Relaxed structures: MnIr5

In MnIr5, a fraction x of the Mn atoms was replaced by Re. Every composition used one cell of 12 atoms with 2 of these sites, and the atoms and the lattice relaxed.

MnIr5 (P2/m), spin-polarized, relaxed in r2SCAN (our DFT code):
{"group": "P2/m", "cell": {"a": 3.824, "b": 3.824, "c": 6.065, "beta": 108.37}, "sites": [["Ir", "1e", 0.5, 0.5, 0], ["Ir", "2m", 0.3336, 0, 0.6669], ["Ir", "2n", 0.1667, 0.5, 0.3334], ["Mn", "1a", 0, 0, 0]]}

MnIr5 (started in P2/m), spin-polarized, relaxed in PBEsol (our DFT code) (doubtful: it relaxed to a cell whose proportions differ from the given one's by over 8%):
{"group": "Cmmm", "cell": {"a": 3.797, "b": 11.357, "c": 3.792}, "sites": [["Ir", "2c", 0, 0.5, 0.5], ["Ir", "4i", 0, 0.3354, 0], ["Ir", "4j", 0, 0.1641, 0.5], ["Mn", "2a", 0, 0, 0]]}

MnIr5 (started in P2/m), spin-polarized, relaxed in optPBE-vdW (VASP):
{"group": "Cmmm", "cell": {"a": 3.859, "b": 11.551, "c": 3.855}, "sites": [["Ir", "2c", 0, 0.5, 0.5], ["Ir", "4i", 0, 0.3352, 0], ["Ir", "4j", 0, 0.1643, 0.5], ["Mn", "2a", 0, 0, 0]]}

MnReIr10 (C2/m), spin-polarized, relaxed in PBEsol (our DFT code) (doubtful: it relaxed to a cell whose proportions differ from the given one's by over 8%):
{"group": "C2/m", "cell": {"a": 7.626, "b": 7.642, "c": 6.024, "beta": 108.44}, "sites": [["Ir", "4e", 0.25, 0.25, 0], ["Ir", "4i", 0.1676, 0.5, 0.6782], ["Ir", "4i", 0.1694, 0, 0.6725], ["Ir", "8j", 0.0826, 0.2501, 0.33], ["Mn", "2b", 0, 0.5, 0], ["Re", "2a", 0, 0, 0]]}

MnReIr10 (C2/m), spin-polarized, relaxed in optPBE-vdW (VASP):
{"group": "C2/m", "cell": {"a": 7.747, "b": 7.767, "c": 6.121, "beta": 108.43}, "sites": [["Ir", "4e", 0.25, 0.25, 0], ["Ir", "4i", 0.1678, 0.5, 0.6784], ["Ir", "4i", 0.1693, 0, 0.673], ["Ir", "8j", 0.0826, 0.2496, 0.3302], ["Mn", "2b", 0, 0.5, 0], ["Re", "2a", 0, 0, 0]]}

MnReIr10 (C2/m), spin-polarized, relaxed in HSE06 (our DFT code):
{"group": "C2/m", "cell": {"a": 7.665, "b": 7.677, "c": 6.038, "beta": 108.52}, "sites": [["Ir", "4e", 0.25, 0.25, 0], ["Ir", "4i", 0.1653, 0, 0.6704], ["Ir", "4i", 0.1699, 0.5, 0.6737], ["Ir", "8j", 0.083, 0.2472, 0.3331], ["Mn", "2b", 0, 0.5, 0], ["Re", "2a", 0, 0, 0]]}

MnReIr10 (C2/m), spin-polarized, relaxed in HSE12 (our DFT code):
{"group": "C2/m", "cell": {"a": 7.658, "b": 7.671, "c": 6.032, "beta": 108.54}, "sites": [["Ir", "4e", 0.25, 0.25, 0], ["Ir", "4i", 0.1646, 0, 0.6702], ["Ir", "4i", 0.1704, 0.5, 0.6734], ["Ir", "8j", 0.0831, 0.2468, 0.3337], ["Mn", "2b", 0, 0.5, 0], ["Re", "2a", 0, 0, 0]]}
